Relaxed structures: ThN

Films of ThN with (001) faces were cut to different thicknesses. Each has the bulk's composition, and bare surfaces. The in-plane lattice was held at the bulk's, and all atoms relaxed.

The (001) surface of ThN (Fm-3m), 7.7 Å film, relaxed in r2SCAN:
6
Lattice="3.655 0 0 0 3.655 0 0 0 18.1238" pbc="T T F"
N 1.827 1.827 6.497
Th 0 0 6.584
N 0 0 9.062
Th 1.827 1.827 9.062
Th 0 0 11.54
N 1.827 1.827 11.627

The (001) surface of ThN (Fm-3m), 7.7 Å film, relaxed in PBEsol:
6
Lattice="3.6231 0 0 0 3.6231 0 0 0 18.1238" pbc="T T F"
N 1.812 1.812 6.523
Th 0 0 6.604
N 0 0 9.062
Th 1.812 1.812 9.062
Th 0 0 11.52
N 1.812 1.812 11.6

The (001) surface of ThN (Fm-3m), 10.2 Å film, relaxed in r2SCAN:
8
Lattice="3.655 0 0 0 3.655 0 0 0 20.6857" pbc="T T F"
Th 0 0 6.534
N 1.827 1.827 6.627
N 0 0 8.848
Th 1.827 1.827 9.115
Th 0 0 11.571
N 1.827 1.827 11.837
N 0 0 14.058
Th 1.827 1.827 14.151

The (001) surface of ThN (Fm-3m), 10.2 Å film, relaxed in PBEsol:
8
Lattice="3.6231 0 0 0 3.6231 0 0 0 20.6857" pbc="T T F"
Th 0 0 6.594
N 1.812 1.812 6.606
N 0 0 8.945
Th 1.812 1.812 9.116
Th 0 0 11.57
N 1.812 1.812 11.74
N 0 0 14.08
Th 1.812 1.812 14.092

The (001) surface of ThN (Fm-3m), 12.8 Å film, relaxed in r2SCAN:
10
Lattice="3.655 0 0 0 3.655 0 0 0 23.2476" pbc="T T F"
N 1.827 1.827 6.5
Th 0 0 6.557
N 0 0 8.989
Th 1.827 1.827 9.081
Th 0 0 11.624
N 1.827 1.827 11.624
Th 1.827 1.827 14.167
N 0 0 14.259
Th 0 0 16.69
N 1.827 1.827 16.747

The (001) surface of ThN (Fm-3m), 12.8 Å film, relaxed in PBEsol:
10
Lattice="3.6231 0 0 0 3.6231 0 0 0 23.2476" pbc="T T F"
N 1.812 1.812 6.54
Th 0 0 6.606
N 0 0 9.025
Th 1.812 1.812 9.101
Th 0 0 11.624
N 1.812 1.812 11.624
Th 1.812 1.812 14.147
N 0 0 14.223
Th 0 0 16.641
N 1.812 1.812 16.707

The (001) surface of ThN (Fm-3m), 15.4 Å film, relaxed in r2SCAN:
12
Lattice="3.655 0 0 0 3.655 0 0 0 25.8095" pbc="T T F"
Th 0 0 6.534
N 1.827 1.827 6.546
N 0 0 8.912
Th 1.827 1.827 9.089
Th 0 0 11.605
N 1.827 1.827 11.695
N 0 0 14.115
Th 1.827 1.827 14.205
Th 0 0 16.721
N 1.827 1.827 16.897
N 0 0 19.263
Th 1.827 1.827 19.275

The (001) surface of ThN (Fm-3m), 15.4 Å film, relaxed in PBEsol:
12
Lattice="3.6231 0 0 0 3.6231 0 0 0 25.8095" pbc="T T F"
Th 0 0 6.607
N 1.812 1.812 6.585
N 0 0 8.989
Th 1.812 1.812 9.12
Th 0 0 11.626
N 1.812 1.812 11.68
N 0 0 14.13
Th 1.812 1.812 14.184
Th 0 0 16.69
N 1.812 1.812 16.82
N 0 0 19.225
Th 1.812 1.812 19.202
